Relaxed structures: NaSrAs

Films of NaSrAs with (10-10) faces were cut to different thicknesses. Each has the bulk's composition, and bare surfaces. The in-plane lattice was held at the bulk's, and all atoms relaxed.

The (10-10) surface of NaSrAs (P-62m), 6.7 Å film, relaxed in PBEsol (VASP):
9
Lattice="7.7742 0 0 0 4.556 0 0 0 18.5981" pbc="T T F"
Sr 1.879 2.278 6.587
As 0.136 0 7.154
Na 5.039 0 7.594
Na 2.111 0 9.299
As 3.885 2.278 9.299
Sr 7.105 2.278 9.299
Na 5.039 0 11.004
As 0.136 0 11.444
Sr 1.879 2.278 12.012

The (10-10) surface of NaSrAs (P-62m), 13.5 Å film, relaxed in PBEsol (VASP):
18
Lattice="7.7742 0 0 0 4.556 0 0 0 25.333" pbc="T T F"
Sr 1.871 2.278 6.616
As 0.126 0 7.226
Na 5.035 0 7.502
As 3.884 2.278 9.136
Sr 7.096 2.278 9.32
Na 2.064 0 9.351
Na 4.846 0 10.857
As 0.004 0 11.611
Sr 2.286 2.278 12.075
Sr 6.173 2.278 13.258
As 3.891 0 13.722
Na 0.959 0 14.476
Na 5.951 0 15.982
Sr 3.209 2.278 16.013
As 7.771 2.278 16.197
Na 1.148 0 17.831
As 4.013 0 18.107
Sr 5.758 2.278 18.716

The (10-10) surface of NaSrAs (P-62m), 20.2 Å film, relaxed in PBEsol (VASP):
27
Lattice="7.7742 0 0 0 4.556 0 0 0 32.0678" pbc="T T F"
Sr 1.876 2.278 6.608
As 0.13 0 7.209
Na 5.037 0 7.503
As 3.881 2.278 9.15
Na 2.06 0 9.343
Sr 7.097 2.278 9.308
Na 4.839 0 10.863
As 0.001 0 11.58
Sr 2.268 2.278 12.09
Sr 6.172 2.278 13.245
As 3.887 0 13.771
Na 0.944 0 14.409
Na 5.896 0 16.034
As 0.006 2.278 16.034
Sr 3.23 2.278 16.034
Na 0.944 0 17.659
As 3.887 0 18.297
Sr 6.172 2.278 18.823
Sr 2.268 2.278 19.978
As 0.001 0 20.488
Na 4.839 0 21.204
Na 2.06 0 22.724
Sr 7.097 2.278 22.76
As 3.881 2.278 22.918
Na 5.037 0 24.565
As 0.13 0 24.858
Sr 1.876 2.278 25.46
